Triclinic Ti2Sn2TeS3Se4 from first principles

This crystal was modelled from TiSnS2Se2 (C2; itself made from SnS2 by substitution) by replacing 25% of the S by Te in an ordered pattern.

How was it computed?
Our DFT code relaxed the cell in r2SCAN, with our DFT code's soft PAW datasets, plane waves to 500 eV, Gaussian smearing of 0.02 eV. That geometry also served for the hybrid HSE06 (VASP). A copy was also relaxed with PBEsol (our DFT code).

Computing times, on virtual CPUs of a shared AMD EPYC server
Method | k-points | One run
r2SCAN (our DFT code) | 4×4×4 | 2.7 min on 1 CPU
PBEsol (our DFT code) | 4×4×4 | 1.7 min on 1 CPU
TASK (VASP) | 4×4×4 | not given
r2SCANh (VASP) | 3×3×2 | not given
HSE06 (VASP) | 3×3×2 | not given
One run is the wall time to compute the 12-atom cell from scratch, at fixed geometry with those k-points, plus any analysis of its bands, orbitals and charges, which differs between methods.

Spin-orbit coupling is left out of the properties listed below, though the crystal holds Te. The formation energy's elemental references include the S8 molecule.

What does the calculation predict?
Property | r2SCAN | HSE06 | PBEsol
Band gap (eV) | 0.70 | 1.23 | 0.35
Formation energy (eV/atom) | −0.711 | n/a | −0.538
Volume per atom (Å³) | 30.29 | n/a | 27.99
Bulk modulus (GPa) | n/a | n/a | 15

In r2SCAN the gap is direct in this ordered cell; the valence edge is mainly Se p and Te p.

What is known of its stability?
At 0 K, r2SCAN finds no imaginary vibration at the zone centre. Its r2SCAN energy of mixing from TiSnS2Se2 and TiSnTe2Se2 in the C2 structure is +4 meV/atom.

Where are the atoms?
Triclinic, P1 (No. 1), with a = 6.643 Å, b = 6.758 Å, c = 8.325 Å, α = 89.7°, β = 89.2°, γ = 76.6°
Te (0.359, 0.371, 0.231)
S (0.879, 0.850, 0.761), (0.863, 0.873, 0.241), (0.354, 0.392, 0.753)
Ti (0.513, 0.978, 0.248), (0.005, 0.507, 0.754)
Se (0.376, 0.894, 0.501), (0.871, 0.379, 0.994), (0.391, 0.880, 0.996), (0.892, 0.375, 0.513)
Sn (0.998, 0.994, 0.997), (1/2, 0.507, 0.509)